Relaxed structures: NiIn2SnO6

In NiIn2SnO6, every Ni atom was replaced by Fe, Pd or Pt. Each began in the structure of NiIn2SnO6, and the atoms and the lattice relaxed within its symmetry.

NiIn2SnO6 (R3), spin-polarized, relaxed in HSE06:
{"group": "R3", "cell": {"a": 5.364, "c": 14.249}, "sites": [["In", "3a", 0, 0, 0.2128], ["In", "3a", 0, 0, 0.7121], ["Ni", "3a", 0, 0, 0.0004], ["O", "9b", 0.0172, 0.7133, 0.5998], ["O", "9b", 0.0213, 0.3761, 0.768], ["Sn", "3a", 0, 0, 0.5015]]}

NiIn2SnO6 (R3), spin-polarized, relaxed in HSE12:
{"group": "R3", "cell": {"a": 5.349, "c": 14.214}, "sites": [["In", "3a", 0, 0, 0.2127], ["In", "3a", 0, 0, 0.7121], ["Ni", "3a", 0, 0, 0.0003], ["O", "9b", 0.0167, 0.7133, 0.5997], ["O", "9b", 0.0209, 0.3757, 0.7681], ["Sn", "3a", 0, 0, 0.5015]]}

FeIn2SnO6 (R3), spin-polarized, relaxed in PBEsol:
{"group": "R3", "cell": {"a": 5.42, "c": 14.29}, "sites": [["Fe", "3a", 0, 0, 0.9956], ["In", "3a", 0, 0, 0.213], ["In", "3a", 0, 0, 0.7142], ["O", "9b", 0.0195, 0.3064, 0.1012], ["O", "9b", 0.0201, 0.7128, 0.6012], ["Sn", "3a", 0, 0, 0.5001]]}

PdIn2SnO6 (R3), relaxed in PBEsol:
{"group": "R3", "cell": {"a": 5.475, "c": 14.508}, "sites": [["In", "3a", 0, 0, 0.2889], ["In", "3a", 0, 0, 0.788], ["O", "9b", 0.0379, 0.3553, 0.5642], ["O", "9b", 0.0455, 0.6742, 0.0677], ["Pd", "3a", 0, 0, 0.9981], ["Sn", "3a", 0, 0, 0.4996]]}

PdIn2SnO6 (R3), relaxed in HSE06:
{"group": "R3", "cell": {"a": 5.453, "c": 14.591}, "sites": [["In", "3a", 0, 0, 0.2093], ["In", "3a", 0, 0, 0.71], ["O", "9b", 0.0153, 0.3646, 0.7707], ["O", "9b", 0.0444, 0.6675, 0.2651], ["Pd", "3a", 0, 0, 0.0012], ["Sn", "3a", 0, 0, 0.502]]}

PtIn2SnO6 (R3), relaxed in PBEsol:
{"group": "R3", "cell": {"a": 5.514, "c": 14.569}, "sites": [["In", "3a", 0, 0, 0.2169], ["In", "3a", 0, 0, 0.7101], ["O", "9b", 0.0115, 0.2986, 0.0995], ["O", "9b", 0.0207, 0.7111, 0.6005], ["Pt", "3a", 0, 0, 0.0054], ["Sn", "3a", 0, 0, 0.4975]]}

PtIn2SnO6 (R3), relaxed in HSE06:
{"group": "R3", "cell": {"a": 5.482, "c": 14.647}, "sites": [["In", "3a", 0, 0, 0.2901], ["In", "3a", 0, 0, 0.7863], ["O", "9b", 0.0392, 0.3573, 0.5655], ["O", "9b", 0.0441, 0.6787, 0.0674], ["Pt", "3a", 0, 0, 0.9951], ["Sn", "3a", 0, 0, 0.4999]]}

PtIn2SnO6 (R3), relaxed in HSE12:
{"group": "R3", "cell": {"a": 5.465, "c": 14.606}, "sites": [["In", "3a", 0, 0, 0.2127], ["In", "3a", 0, 0, 0.7101], ["O", "9b", 0.0086, 0.7107, 0.599], ["O", "9b", 0.0159, 0.3123, 0.1018], ["Pt", "3a", 0, 0, 0.0042], ["Sn", "3a", 0, 0, 0.5007]]}

PtIn2SnO6 (R3), held on the lattice of NiIn2SnO6, relaxed in r2SCAN:
{"group": "R3", "cell": {"a": 5.374, "c": 14.222}, "sites": [["In", "3a", 0, 0, 0.2878], ["In", "3a", 0, 0, 0.7869], ["O", "9b", 0.037, 0.3547, 0.5643], ["O", "9b", 0.0455, 0.6724, 0.0676], ["Pt", "3a", 0, 0, 0.999], ["Sn", "3a", 0, 0, 0.5005]]}

PtIn2SnO6 (R3), held on the lattice of NiIn2SnO6, relaxed in PBEsol:
{"group": "R3", "cell": {"a": 5.374, "c": 14.164}, "sites": [["In", "3a", 0, 0, 0.2873], ["In", "3a", 0, 0, 0.7824], ["O", "9b", 0.0447, 0.3638, 0.5662], ["O", "9b", 0.0474, 0.6846, 0.0674], ["Pt", "3a", 0, 0, 0.9969], ["Sn", "3a", 0, 0, 0.5025]]}

PtIn2SnO6 (R3), held on the lattice of NiIn2SnO6, relaxed in HSE06:
{"group": "R3", "cell": {"a": 5.364, "c": 14.25}, "sites": [["In", "3a", 0, 0, 0.2136], ["In", "3a", 0, 0, 0.7117], ["O", "9b", 0.0093, 0.7116, 0.5989], ["O", "9b", 0.0162, 0.3118, 0.1017], ["Pt", "3a", 0, 0, 0.0026], ["Sn", "3a", 0, 0, 0.5]]}

PtIn2SnO6 (R3), held on the lattice of NiIn2SnO6, relaxed in HSE12:
{"group": "R3", "cell": {"a": 5.349, "c": 14.214}, "sites": [["In", "3a", 0, 0, 0.2128], ["In", "3a", 0, 0, 0.7117], ["O", "9b", 0.0065, 0.7112, 0.5989], ["O", "9b", 0.0163, 0.3134, 0.1021], ["Pt", "3a", 0, 0, 0.002], ["Sn", "3a", 0, 0, 0.5003]]}
